Relaxed structures: HfZr3VN5

One point defect at a time was put into HfZr3VN5: N vacancy (next to 4 V and 2 Zr); Zr vacancy (site 2 of 3). The perfect cell has 50 atoms. Its lattice was held, and the atoms relaxed.

A neutral N vacancy (next to 4 V and 2 Zr) in HfZr3VN5 (I4mm), 50-atom cell, spin-polarized, not the ground state, relaxed in r2SCAN:
{"group": "I4", "cell": {"a": 7.165, "c": 22.56}, "sites": [["Hf", "2a", 0, 0, 0.3001], ["Hf", "8c", 0.0995, 0.2994, 0.801], ["N", "2a", 0, 0, 0.1987], ["N", "2a", 0, 0, 0.4007], ["N", "2a", 0, 0, 0.597], ["N", "2a", 0, 0, 0.8034], ["N", "8c", 0.0962, 0.3023, 0.5003], ["N", "8c", 0.1001, 0.2999, 0.7001], ["N", "8c", 0.1003, 0.2999, 0.3017], ["N", "8c", 0.1005, 0.3008, 0.0961], ["N", "8c", 0.1007, 0.302, 0.9015], ["V", "2a", 0, 0, 0.4996], ["V", "8c", 0.0995, 0.298, 0.9994], ["Zr", "2a", 0, 0, 0.0954], ["Zr", "2a", 0, 0, 0.6995], ["Zr", "2a", 0, 0, 0.9075], ["Zr", "8c", 0.0997, 0.2997, 0.1985], ["Zr", "8c", 0.1008, 0.3006, 0.5944], ["Zr", "8c", 0.1022, 0.301, 0.4064]]}

A neutral N vacancy (next to 4 V and 2 Zr) in HfZr3VN5 (I4mm), 50-atom cell, spin-polarized, not the ground state, relaxed in PBEsol:
{"group": "I4", "cell": {"a": 7.084, "c": 22.359}, "sites": [["Hf", "2a", 0, 0, 0.3], ["Hf", "8c", 0.0996, 0.2996, 0.8021], ["N", "2a", 0, 0, 0.1982], ["N", "2a", 0, 0, 0.4011], ["N", "2a", 0, 0, 0.5968], ["N", "2a", 0, 0, 0.8037], ["N", "8c", 0.0996, 0.2998, 0.0936], ["N", "8c", 0.0997, 0.3004, 0.9042], ["N", "8c", 0.1004, 0.2995, 0.7008], ["N", "8c", 0.1008, 0.2995, 0.3008], ["N", "8c", 0.111, 0.292, 0.5003], ["V", "2a", 0, 0, 0.4998], ["V", "8c", 0.0919, 0.3373, 0.9997], ["Zr", "2a", 0, 0, 0.0952], ["Zr", "2a", 0, 0, 0.6998], ["Zr", "2a", 0, 0, 0.907], ["Zr", "8c", 0.0995, 0.3, 0.1973], ["Zr", "8c", 0.1008, 0.3007, 0.4057], ["Zr", "8c", 0.1008, 0.3005, 0.5951]]}

A neutral Zr vacancy (site 2 of 3) in HfZr3VN5 (I4mm), 50-atom cell, spin-polarized, not the ground state, relaxed in r2SCAN:
{"group": "I4", "cell": {"a": 7.165, "c": 22.56}, "sites": [["Hf", "2a", 0, 0, 0.3026], ["Hf", "8c", 0.1018, 0.3007, 0.7999], ["N", "2a", 0, 0, 0.2045], ["N", "2a", 0, 0, 0.4027], ["N", "2a", 0, 0, 0.597], ["N", "2a", 0, 0, 0.7994], ["N", "2a", 0, 0, 0.9975], ["N", "8c", 0.0994, 0.2997, 0.9016], ["N", "8c", 0.0994, 0.299, 0.6991], ["N", "8c", 0.1001, 0.3003, 0.3011], ["N", "8c", 0.1028, 0.3171, 0.0978], ["N", "8c", 0.1079, 0.3008, 0.5003], ["V", "2a", 0, 0, 0.5006], ["V", "8c", 0.0932, 0.2877, 0.002], ["Zr", "2a", 0, 0, 0.6969], ["Zr", "2a", 0, 0, 0.9054], ["Zr", "8c", 0.0964, 0.2957, 0.1969], ["Zr", "8c", 0.1012, 0.3005, 0.4067], ["Zr", "8c", 0.1192, 0.3048, 0.5943]]}

A neutral Zr vacancy (site 2 of 3) in HfZr3VN5 (I4mm), 50-atom cell, spin-polarized, not the ground state, relaxed in PBEsol:
{"group": "I4", "cell": {"a": 7.084, "c": 22.359}, "sites": [["Hf", "2a", 0, 0, 0.303], ["Hf", "8c", 0.1008, 0.3006, 0.7999], ["N", "2a", 0, 0, 0.0068], ["N", "2a", 0, 0, 0.2035], ["N", "2a", 0, 0, 0.4039], ["N", "2a", 0, 0, 0.5956], ["N", "2a", 0, 0, 0.8003], ["N", "8c", 0.0986, 0.3013, 0.9037], ["N", "8c", 0.0988, 0.2995, 0.699], ["N", "8c", 0.0997, 0.313, 0.0944], ["N", "8c", 0.0999, 0.3005, 0.3008], ["N", "8c", 0.1228, 0.2943, 0.5001], ["V", "2a", 0, 0, 0.4995], ["V", "8c", 0.0813, 0.2625, 0.0027], ["Zr", "2a", 0, 0, 0.6968], ["Zr", "2a", 0, 0, 0.9039], ["Zr", "8c", 0.0972, 0.2962, 0.1964], ["Zr", "8c", 0.1022, 0.2991, 0.4067], ["Zr", "8c", 0.1196, 0.3027, 0.5941]]}
